Relaxed structures: YGa

In YGa, a fraction x of the Ga atoms was replaced by Si. Every composition used one cell of 8 atoms with 4 of these sites, and the atoms and the lattice relaxed.

Y4Ga3Si (Cm), relaxed in HSE06 (our DFT code):
{"group": "Cm", "cell": {"a": 8.678, "b": 8.034, "c": 5.799, "beta": 111.96}, "sites": [["Ga", "2a", 0.1636, 0, 0.153], ["Ga", "4b", 0.0876, 0.2503, 0.8514], ["Si", "2a", 0.1616, 0.5, 0.1449], ["Y", "2a", 0.3034, 0.5, 0.719], ["Y", "2a", 0.3068, 0, 0.7236], ["Y", "4b", 0.4447, 0.2509, 0.2783]]}

Y4Ga3Si (Cm), relaxed in LDA (CP2K):
{"group": "Cm", "cell": {"a": 8.421, "b": 7.863, "c": 5.687, "beta": 111.68}, "sites": [["Ga", "2a", 0.1635, 0, 0.1538], ["Ga", "4b", 0.0875, 0.2505, 0.8501], ["Si", "2a", 0.1618, 0.5, 0.1469], ["Y", "2a", 0.3036, 0.5, 0.7168], ["Y", "2a", 0.3057, 0, 0.72], ["Y", "4b", 0.4452, 0.2505, 0.2811]]}

Y2GaSi (Pm), relaxed in r2SCAN (our DFT code):
{"group": "Pm", "cell": {"a": 4.316, "b": 3.95, "c": 5.771, "beta": 111.96}, "sites": [["Ga", "1a", 0.4249, 0, 0.85], ["Si", "1b", 0.5753, 0.5, 0.1502], ["Y", "1a", 0.14, 0, 0.2801], ["Y", "1b", 0.8598, 0.5, 0.7197]]}

Y2GaSi (Pm), relaxed in BEEF-vdW (VASP):
{"group": "Pm", "cell": {"a": 4.303, "b": 3.957, "c": 5.774, "beta": 111.87}, "sites": [["Ga", "1a", 0.4245, 0, 0.8479], ["Si", "1b", 0.5764, 0.5, 0.1533], ["Y", "1a", 0.1398, 0, 0.2803], ["Y", "1b", 0.8593, 0.5, 0.7185]]}

Y2GaSi (Pm), relaxed in HSE12s (our DFT code):
{"group": "Pm", "cell": {"a": 4.32, "b": 3.949, "c": 5.778, "beta": 111.95}, "sites": [["Ga", "1a", 0.4249, 0, 0.8504], ["Si", "1b", 0.5757, 0.5, 0.1507], ["Y", "1a", 0.1397, 0, 0.2794], ["Y", "1b", 0.8597, 0.5, 0.7195]]}

Y2GaSi (Pm), relaxed in HSE06 (our DFT code):
{"group": "Pm", "cell": {"a": 4.316, "b": 3.946, "c": 5.774, "beta": 111.94}, "sites": [["Ga", "1a", 0.4245, 0, 0.8497], ["Si", "1b", 0.5758, 0.5, 0.151], ["Y", "1a", 0.1398, 0, 0.2796], ["Y", "1b", 0.8598, 0.5, 0.7197]]}

Y2GaSi (Pm), relaxed in LDA (CP2K):
{"group": "Pm", "cell": {"a": 4.208, "b": 3.877, "c": 5.66, "beta": 111.82}, "sites": [["Ga", "1a", 0.4243, 0, 0.8488], ["Si", "1b", 0.5758, 0.5, 0.1514], ["Y", "1a", 0.1408, 0, 0.2817], ["Y", "1b", 0.8591, 0.5, 0.7182]]}

Y4GaSi3 (Cm), relaxed in r2SCAN (our DFT code):
{"group": "Cm", "cell": {"a": 8.603, "b": 7.781, "c": 5.738, "beta": 112.0}, "sites": [["Ga", "2a", 0.3368, 0, 0.846], ["Si", "2a", 0.338, 0.5, 0.8529], ["Si", "4b", 0.4126, 0.251, 0.1505], ["Y", "2a", 0.1934, 0, 0.2782], ["Y", "2a", 0.1969, 0.5, 0.2834], ["Y", "4b", 0.0549, 0.2501, 0.7192]]}

Y4GaSi3 (Cm), relaxed in HSE06 (our DFT code):
{"group": "Cm", "cell": {"a": 8.594, "b": 7.768, "c": 5.729, "beta": 112.0}, "sites": [["Ga", "2a", 0.3364, 0, 0.8453], ["Si", "2a", 0.3375, 0.5, 0.852], ["Si", "4b", 0.4131, 0.2512, 0.1515], ["Y", "2a", 0.1929, 0, 0.277], ["Y", "2a", 0.1971, 0.5, 0.2836], ["Y", "4b", 0.055, 0.2504, 0.7196]]}

Y4GaSi3 (Cm), relaxed in LDA (CP2K):
{"group": "Cm", "cell": {"a": 8.412, "b": 7.637, "c": 5.628, "beta": 111.93}, "sites": [["Ga", "2a", 0.3364, 0, 0.8446], ["Si", "2a", 0.3374, 0.5, 0.8511], ["Si", "4b", 0.413, 0.2509, 0.1519], ["Y", "2a", 0.194, 0, 0.2794], ["Y", "2a", 0.1969, 0.5, 0.284], ["Y", "4b", 0.0547, 0.25, 0.7185]]}

YSi (P21/m), relaxed in HSE12s (our DFT code):
{"group": "P2_1/m", "cell": {"a": 4.281, "b": 3.822, "c": 5.685, "beta": 112.1}, "sites": [["Si", "2e", 0.4241, 0.25, 0.8487], ["Y", "2e", 0.1403, 0.25, 0.2809]]}
